Relaxed structures: Sc4Ag2ZnAl

In Sc4Ag2ZnAl, every Zn atom was replaced by Li, Cu or Hg. Each began in the structure of Sc4Ag2ZnAl, and the atoms and the lattice relaxed within its symmetry.

Sc4Ag2ZnAl (R-3m), relaxed in PBEsol:
{"group": "R-3m", "cell": {"a": 4.763, "c": 23.297}, "sites": [["Ag", "6c", 0, 0, 0.2465], ["Al", "3b", 0, 0, 0.5], ["Sc", "6c", 0, 0, 0.1224], ["Sc", "6c", 0, 0, 0.3727], ["Zn", "3a", 0, 0, 0]]}

Sc4Ag2ZnAl (R-3m), relaxed in r2SCAN+SOC:
{"group": "R-3m", "cell": {"a": 4.805, "c": 23.495}, "sites": [["Ag", "6c", 0, 0, 0.2465], ["Al", "3b", 0, 0, 0.5], ["Sc", "6c", 0, 0, 0.1223], ["Sc", "6c", 0, 0, 0.3726], ["Zn", "3a", 0, 0, 0]]}

Sc4Ag2ZnAl (R-3m), relaxed in HSE03:
{"group": "R-3m", "cell": {"a": 4.831, "c": 23.628}, "sites": [["Ag", "6c", 0, 0, 0.2479], ["Al", "3b", 0, 0, 0.5], ["Sc", "6c", 0, 0, 0.1233], ["Sc", "6c", 0, 0, 0.3734], ["Zn", "3a", 0, 0, 0]]}

Sc4Ag2ZnAl (R-3m), relaxed in HSE06:
{"group": "R-3m", "cell": {"a": 4.828, "c": 23.608}, "sites": [["Ag", "6c", 0, 0, 0.2479], ["Al", "3b", 0, 0, 0.5], ["Sc", "6c", 0, 0, 0.1232], ["Sc", "6c", 0, 0, 0.3734], ["Zn", "3a", 0, 0, 0]]}

Sc4Ag2LiAl (R-3m), relaxed in PBEsol:
{"group": "R-3m", "cell": {"a": 4.786, "c": 23.563}, "sites": [["Ag", "6c", 0, 0, 0.2514], ["Al", "3b", 0, 0, 0.5], ["Li", "3a", 0, 0, 0], ["Sc", "6c", 0, 0, 0.1263], ["Sc", "6c", 0, 0, 0.3764]]}

Sc4Ag2LiAl (R-3m), relaxed in r2SCAN+SOC:
{"group": "R-3m", "cell": {"a": 4.83, "c": 23.802}, "sites": [["Ag", "6c", 0, 0, 0.2521], ["Al", "3b", 0, 0, 0.5], ["Li", "3a", 0, 0, 0], ["Sc", "6c", 0, 0, 0.1267], ["Sc", "6c", 0, 0, 0.3767]]}

Sc4Ag2LiAl (R-3m), relaxed in HSE06:
{"group": "R-3m", "cell": {"a": 4.844, "c": 23.843}, "sites": [["Ag", "6c", 0, 0, 0.2519], ["Al", "3b", 0, 0, 0.5], ["Li", "3a", 0, 0, 0], ["Sc", "6c", 0, 0, 0.1266], ["Sc", "6c", 0, 0, 0.3765]]}

Sc4Ag2CuAl (R-3m), relaxed in PBEsol:
{"group": "R-3m", "cell": {"a": 4.731, "c": 23.094}, "sites": [["Ag", "6c", 0, 0, 0.244], ["Al", "3b", 0, 0, 0.5], ["Cu", "3a", 0, 0, 0], ["Sc", "6c", 0, 0, 0.1197], ["Sc", "6c", 0, 0, 0.3709]]}

Sc4Ag2CuAl (R-3m), relaxed in r2SCAN+SOC:
{"group": "R-3m", "cell": {"a": 4.773, "c": 23.285}, "sites": [["Ag", "6c", 0, 0, 0.2443], ["Al", "3b", 0, 0, 0.5], ["Cu", "3a", 0, 0, 0], ["Sc", "6c", 0, 0, 0.1197], ["Sc", "6c", 0, 0, 0.3708]]}

Sc4Ag2CuAl (R-3m), relaxed in HSE03:
{"group": "R-3m", "cell": {"a": 4.797, "c": 23.452}, "sites": [["Ag", "6c", 0, 0, 0.2459], ["Al", "3b", 0, 0, 0.5], ["Cu", "3a", 0, 0, 0], ["Sc", "6c", 0, 0, 0.1209], ["Sc", "6c", 0, 0, 0.3718]]}

Sc4Ag2CuAl (R-3m), relaxed in HSE06:
{"group": "R-3m", "cell": {"a": 4.793, "c": 23.44}, "sites": [["Ag", "6c", 0, 0, 0.2459], ["Al", "3b", 0, 0, 0.5], ["Cu", "3a", 0, 0, 0], ["Sc", "6c", 0, 0, 0.1209], ["Sc", "6c", 0, 0, 0.3718]]}

Sc4Ag2HgAl (R-3m), relaxed in r2SCAN:
{"group": "R-3m", "cell": {"a": 4.853, "c": 23.852}, "sites": [["Ag", "6c", 0, 0, 0.2442], ["Al", "3b", 0, 0, 0.5], ["Hg", "3a", 0, 0, 0], ["Sc", "6c", 0, 0, 0.1245], ["Sc", "6c", 0, 0, 0.3751]]}

Sc4Ag2HgAl (R-3m), relaxed in PBEsol:
{"group": "R-3m", "cell": {"a": 4.81, "c": 23.647}, "sites": [["Ag", "6c", 0, 0, 0.2446], ["Al", "3b", 0, 0, 0.5], ["Hg", "3a", 0, 0, 0], ["Sc", "6c", 0, 0, 0.1247], ["Sc", "6c", 0, 0, 0.3753]]}

Sc4Ag2HgAl (R-3m), relaxed in r2SCAN+SOC:
{"group": "R-3m", "cell": {"a": 4.847, "c": 23.833}, "sites": [["Ag", "6c", 0, 0, 0.2434], ["Al", "3b", 0, 0, 0.5], ["Hg", "3a", 0, 0, 0], ["Sc", "6c", 0, 0, 0.1239], ["Sc", "6c", 0, 0, 0.3747]]}

Sc4Ag2HgAl (R-3m), relaxed in HSE06:
{"group": "R-3m", "cell": {"a": 4.872, "c": 23.892}, "sites": [["Ag", "6c", 0, 0, 0.2458], ["Al", "3b", 0, 0, 0.5], ["Hg", "3a", 0, 0, 0], ["Sc", "6c", 0, 0, 0.1249], ["Sc", "6c", 0, 0, 0.3752]]}

Sc4Ag2HgAl (R-3m), held on the lattice of Sc4Ag2ZnAl, relaxed in r2SCAN:
{"group": "R-3m", "cell": {"a": 4.806, "c": 23.501}, "sites": [["Ag", "6c", 0, 0, 0.2447], ["Al", "3b", 0, 0, 0.5], ["Hg", "3a", 0, 0, 0], ["Sc", "6c", 0, 0, 0.1246], ["Sc", "6c", 0, 0, 0.3751]]}

Sc4Ag2HgAl (R-3m), held on the lattice of Sc4Ag2ZnAl, relaxed in PBEsol:
{"group": "R-3m", "cell": {"a": 4.763, "c": 23.297}, "sites": [["Ag", "6c", 0, 0, 0.2451], ["Al", "3b", 0, 0, 0.5], ["Hg", "3a", 0, 0, 0], ["Sc", "6c", 0, 0, 0.1248], ["Sc", "6c", 0, 0, 0.3753]]}

Sc4Ag2HgAl (R-3m), held on the lattice of Sc4Ag2ZnAl, relaxed in r2SCAN+SOC:
{"group": "R-3m", "cell": {"a": 4.805, "c": 23.495}, "sites": [["Ag", "6c", 0, 0, 0.2439], ["Al", "3b", 0, 0, 0.5], ["Hg", "3a", 0, 0, 0], ["Sc", "6c", 0, 0, 0.1241], ["Sc", "6c", 0, 0, 0.3747]]}

Sc4Ag2HgAl (R-3m), held on the lattice of Sc4Ag2ZnAl, relaxed in HSE06:
{"group": "R-3m", "cell": {"a": 4.828, "c": 23.608}, "sites": [["Ag", "6c", 0, 0, 0.2459], ["Al", "3b", 0, 0, 0.5], ["Hg", "3a", 0, 0, 0], ["Sc", "6c", 0, 0, 0.125], ["Sc", "6c", 0, 0, 0.3752]]}
